Relaxed structures: CdZnSn2Sb4

The Cd and Sn atoms of CdZnSn2Sb4 were arranged in different patterns on the sites that they share. All patterns used one cell of 16 atoms with 6 of these sites, and the atoms and the lattice relaxed.

CdZnSn2Sb4 (C2), relaxed in PBE (VASP):
{"group": "C2", "cell": {"a": 9.2, "b": 13.0, "c": 6.507, "beta": 134.98}, "sites": [["Cd", "2a", 0, 0, 0], ["Sb", "4c", 0.2358, 0.1293, 0.9751], ["Sb", "4c", 0.2393, 0.3708, 0.5037], ["Sn", "2a", 0, 0.4999, 0], ["Sn", "2b", 0, 0.75, 0.5], ["Zn", "2b", 0, 0.2499, 0.5]]}

CdZnSn2Sb4 (Fmm2), relaxed in PBE (VASP):
{"group": "Fmm2", "cell": {"a": 9.224, "b": 9.226, "c": 12.915}, "sites": [["Cd", "4a", 0, 0, 0.25], ["Sb", "8c", 0, 0.2394, 0.8656], ["Sb", "8d", 0.2394, 0, 0.6343], ["Sn", "8b", 0.25, 0.25, 0], ["Zn", "4a", 0, 0, 0.75]]}
